Relaxed structures: La6CdInC2

Biaxial strain was applied to La6CdInC2 in the (110) plane. Positive strain is tensile. The atoms and the rest of the lattice relaxed, so that the only stress is the imposed one.

La6CdInC2 (P4/mmm), +0.8% biaxial strain in the (110) plane, relaxed in PBEsol (VASP):
{"group": "Cmmm", "cell": {"a": 7.258, "b": 7.363, "c": 10.392}, "sites": [["C", "4l", 0, 0.5, 0.2504], ["Cd", "2a", 0, 0, 0], ["In", "2d", 0, 0, 0.5], ["La", "2b", 0, 0.5, 0], ["La", "2c", 0, 0.5, 0.5], ["La", "8m", 0.25, 0.25, 0.2506]]}

La6CdInC2 (P4/mmm), +1.6% biaxial strain in the (110) plane, relaxed in PBEsol (VASP):
{"group": "Cmmm", "cell": {"a": 7.214, "b": 7.422, "c": 10.474}, "sites": [["C", "4l", 0, 0.5, 0.2504], ["Cd", "2a", 0, 0, 0], ["In", "2d", 0, 0, 0.5], ["La", "2b", 0, 0.5, 0], ["La", "2c", 0, 0.5, 0.5], ["La", "8m", 0.25, 0.25, 0.2508]]}

La6CdInC2 (P4/mmm), +2.4% biaxial strain in the (110) plane, relaxed in PBEsol (VASP):
{"group": "Cmmm", "cell": {"a": 7.172, "b": 7.48, "c": 10.557}, "sites": [["C", "4l", 0, 0.5, 0.2503], ["Cd", "2a", 0, 0, 0], ["In", "2d", 0, 0, 0.5], ["La", "2b", 0, 0.5, 0], ["La", "2c", 0, 0.5, 0.5], ["La", "8m", 0.25, 0.25, 0.2511]]}

La6CdInC2 (P4/mmm), +2.4% biaxial strain in the (110) plane, other dimensions held, relaxed in PBEsol (VASP):
{"group": "Cmmm", "cell": {"a": 7.305, "b": 7.48, "c": 10.557}, "sites": [["C", "4l", 0, 0.5, 0.2505], ["Cd", "2a", 0, 0, 0], ["In", "2d", 0, 0, 0.5], ["La", "2b", 0, 0.5, 0], ["La", "2c", 0, 0.5, 0.5], ["La", "8m", 0.25, 0.25, 0.251]]}
